Relaxed structures: SnSe

The amount of Bi in SnSe was varied, by putting it in place of one Sn atom in cells of 32, 16 and 8 atoms. In each cell the atoms and the lattice relaxed.

SnSe (Fm-3m), relaxed in revPBE (ABINIT):
{"group": "Fm-3m", "cell": {"a": 6.124}, "sites": [["Se", "4b", 0, 0, 0.5], ["Sn", "4a", 0, 0, 0]]}

Bi substituting for Sn in SnSe (Fm-3m), 6.25% Bi, relaxed in r2SCAN (our DFT code):
{"group": "Im-3m", "cell": {"a": 12.055}, "sites": [["Bi", "2a", 0, 0, 0], ["Se", "8c", 0.25, 0.25, 0.25], ["Se", "12d", 0, 0.25, 0.5], ["Se", "12e", 0, 0, 0.2498], ["Sn", "6b", 0, 0, 0.5], ["Sn", "24h", 0, 0.251, 0.251]]}

Bi substituting for Sn in SnSe (Fm-3m), 12.5% Bi, relaxed in r2SCAN (our DFT code):
{"group": "Fm-3m", "cell": {"a": 12.075}, "sites": [["Bi", "4a", 0, 0, 0], ["Se", "8c", 0.25, 0.25, 0.25], ["Se", "24e", 0, 0, 0.2503], ["Sn", "4b", 0, 0, 0.5], ["Sn", "24d", 0, 0.25, 0.25]]}

Bi substituting for Sn in SnSe (Fm-3m), 25% Bi, relaxed in r2SCAN (our DFT code):
{"group": "Pm-3m", "cell": {"a": 6.057}, "sites": [["Bi", "1a", 0, 0, 0], ["Se", "1b", 0.5, 0.5, 0.5], ["Se", "3d", 0, 0, 0.5], ["Sn", "3c", 0, 0.5, 0.5]]}

Bi substituting for Sn in SnSe (Fm-3m), 25% Bi, relaxed in revPBE (ABINIT):
{"group": "Pm-3m", "cell": {"a": 6.155}, "sites": [["Bi", "1a", 0, 0, 0], ["Se", "1b", 0.5, 0.5, 0.5], ["Se", "3d", 0, 0, 0.5], ["Sn", "3c", 0, 0.5, 0.5]]}

Bi substituting for Sn in SnSe (Fm-3m), 25% Bi, relaxed in rSCAN (GPAW):
{"group": "Pm-3m", "cell": {"a": 6.058}, "sites": [["Bi", "1a", 0, 0, 0], ["Se", "1b", 0.5, 0.5, 0.5], ["Se", "3d", 0, 0, 0.5], ["Sn", "3c", 0, 0.5, 0.5]]}
